Relaxed structures: Al4NP2Sb

In Al4NP2Sb, a fraction x of the Sb atoms was replaced by As. Every composition used one cell of 16 atoms with 2 of these sites, and the atoms and the lattice relaxed.

Al8N2P4SbAs (Fmm2), relaxed in PBEsol (VASP):
{"group": "Fmm2", "cell": {"a": 7.542, "b": 7.582, "c": 20.578}, "sites": [["Al", "8c", 0, 0.2341, 0.8749], ["Al", "8c", 0, 0.2444, 0.1453], ["Al", "8d", 0.2422, 0, 0.7185], ["Al", "8d", 0.2448, 0, 0.511], ["As", "4a", 0, 0, 0.796], ["N", "8b", 0.25, 0.25, 0.1811], ["P", "4a", 0, 0, 0.0758], ["P", "4a", 0, 0, 0.5809], ["P", "8b", 0.25, 0.25, 0.4431], ["Sb", "4a", 0, 0, 0.2994]]}

Al4NP2As (Pmm2), relaxed in r2SCAN (VASP):
{"group": "Pmm2", "cell": {"a": 3.725, "b": 3.728, "c": 10.285}, "sites": [["Al", "1a", 0, 0, 0.0494], ["Al", "1a", 0, 0, 0.4825], ["Al", "1d", 0.5, 0.5, 0.21], ["Al", "1d", 0.5, 0.5, 0.758], ["As", "1c", 0.5, 0, 0.9032], ["N", "1b", 0, 0.5, 0.1303], ["P", "1b", 0, 0.5, 0.6203], ["P", "1c", 0.5, 0, 0.3462]]}
